Relaxed structures: BaCaC2O6

In BaCaC2O6, one O atom in 24 (site 4 of 4) was replaced by P or S. All runs used one cell of 40 atoms, in which the atoms and the lattice relaxed.

BaCaC2O6 (P21/m), relaxed in HSE06:
{"group": "P2_1/m", "cell": {"a": 6.565, "b": 5.24, "c": 8.177, "beta": 105.66}, "sites": [["Ba", "2e", 0.2137, 0.75, 0.3559], ["C", "2e", 0.2482, 0.25, 0.1161], ["C", "2e", 0.2509, 0.25, 0.6044], ["Ca", "2e", 0.3009, 0.75, 0.8776], ["O", "2e", 0.0667, 0.25, 0.1402], ["O", "2e", 0.3606, 0.25, 0.4978], ["O", "4f", 0.1902, 0.0389, 0.6554], ["O", "4f", 0.3472, 0.0399, 0.1065]]}

BaCaC2O6 (P21/m), relaxed in r2SCAN+D4:
{"group": "P2_1/m", "cell": {"a": 6.522, "b": 5.241, "c": 8.049, "beta": 106.36}, "sites": [["Ba", "2e", 0.2093, 0.75, 0.3508], ["C", "2e", 0.2466, 0.25, 0.1143], ["C", "2e", 0.2525, 0.25, 0.6002], ["Ca", "2e", 0.3045, 0.75, 0.8766], ["O", "2e", 0.0613, 0.25, 0.1348], ["O", "2e", 0.3601, 0.25, 0.49], ["O", "4f", 0.1925, 0.038, 0.6533], ["O", "4f", 0.3477, 0.0392, 0.1065]]}

BaCaC2O6 (P21/m), relaxed in CAM-B3LYP:
{"group": "P2_1/m", "cell": {"a": 6.572, "b": 5.25, "c": 8.171, "beta": 105.92}, "sites": [["Ba", "2e", 0.2137, 0.75, 0.3551], ["C", "2e", 0.2475, 0.25, 0.1154], ["C", "2e", 0.2514, 0.25, 0.6053], ["Ca", "2e", 0.3004, 0.75, 0.8779], ["O", "2e", 0.0666, 0.25, 0.1398], ["O", "2e", 0.36, 0.25, 0.4984], ["O", "4f", 0.1913, 0.0394, 0.6564], ["O", "4f", 0.346, 0.0405, 0.1056]]}
